Ca3ZnCrO6 (R-3c)

The starting structure is that of Ca3ZnMnO6 (R-3c), with Mn replaced by Cr.

VASP relaxed the atoms and the lattice in PBE+U, with PBE PAW potentials (O, Ca_pv, Cr_pv, Zn), a 520 eV cutoff, Gaussian smearing of 0.05 eV, U = 3.7 eV on Cr d and 4×4×4 k-points along the computed cell's own vectors. r2SCAN was run once at that geometry, with no U, from the same starting spins. Its potential for Cr has the 3p shell in the core. The spins are collinear and spin–orbit coupling is left out, so no moment has an orbital part. An atom's moment is the part within a sphere round it, so the atoms' moments needn't add up to the cell's. In a test, such moments on V to Ni lay typically 0.2 to 0.4 μB from measured ordered moments. In a test, a search of spin orders like the one below ended with antiparallel spins for three in four known antiferromagnets, and with parallel ones for seven in eight ferromagnets.

Computing times, on virtual CPUs of a shared Intel Xeon server
Method | k-points | Work | Runs | Total CPU time
PBE+U (VASP) | 4×4×4 | 1 cell of 22 atoms, relaxed | 4 | 58 min
r2SCAN (VASP) | 4×4×4 | 1 cell of 22 atoms, fixed geometry | 1 | 29 min
A total includes any relaxation, mostly from another method's geometry, and further runs for band edges, spin states, other properties or references, whose cells and meshes can differ.

The PBE+U formation energy is against the pure elements, each relaxed by the same method but with no U on Cr. It includes the fitted corrections of Wang et al. (2021) that the Materials Project uses: −0.687 eV for each O and −1.999 eV for each Cr. In a test on known compounds, such values lay typically 0.05 eV per atom from measured enthalpies, and over 0.18 in one case of ten. It doesn't show whether the crystal is stable against other compounds.

The crystal is trigonal (R-3c). Its 22-atom cell in JSON:
{"lattice_angstrom": [[4.6258, 2.6707, 3.5702], [-4.6258, 2.6707, 3.5702], [0.0, -5.3415, 3.5702]], "species": ["O", "O", "O", "O", "O", "O", "O", "O", "O", "O", "O", "O", "Ca", "Ca", "Ca", "Ca", "Ca", "Ca", "Cr", "Cr", "Zn", "Zn"], "fractional": [[0.2116, 0.417, 0.5472], [0.7884, 0.583, 0.4528], [0.583, 0.4528, 0.7884], [0.4528, 0.7884, 0.583], [0.0472, 0.917, 0.7116], [0.917, 0.7116, 0.0472], [0.2884, 0.9528, 0.083], [0.083, 0.2884, 0.9528], [0.9528, 0.083, 0.2884], [0.5472, 0.2116, 0.417], [0.417, 0.5472, 0.2116], [0.7116, 0.0472, 0.917], [0.6104, 0.8896, 0.25], [0.1104, 0.75, 0.3896], [0.75, 0.3896, 0.1104], [0.3896, 0.1104, 0.75], [0.8896, 0.25, 0.6104], [0.25, 0.6104, 0.8896], [0.5, 0.5, 0.5], [0.0, 0.0, 0.0], [0.75, 0.75, 0.75], [0.25, 0.25, 0.25]]}

Spin moments in μB, in the same order of atoms:
PBE+U: −0.01 −0.01 −0.01 −0.01 0.01 0.01 0.01 0.01 0.01 −0.01 −0.01 0.01 0.00 0.00 0.00 0.00 0.00 0.00 1.99 −1.99 0.00 0.00
r2SCAN: 0.00 0.00 0.00 0.00 0.00 0.00 0.00 0.00 0.00 0.00 0.00 0.00 0.00 0.00 0.00 0.00 0.00 0.00 1.92 −1.92 0.00 0.00

Net spin moment of the 22-atom cell: PBE+U gives 0.00 μB, r2SCAN gives 0.00 μB
Formation energy: PBE+U gives −2.698 eV/atom
Volume: PBE+U gives 12.03 Å³ per atom

In PBE+U the state given has antiparallel spins that cancel, and a gap at the computed k-points. Its spins started with sizes of 4 μB on Cr. The crystal was first relaxed from a start with parallel spins, and one other pattern of signs was then tried at that geometry. That lay 4 meV per atom of Cr below the first state, so it was relaxed in its turn and is the one given. The first had parallel spins, with a net moment of 4.00 μB for this cell. So small a difference leaves the true order open. The relaxation kept the symmetry of the atoms and their starting spins. Any distortions of under 0.02 Å were then averaged out.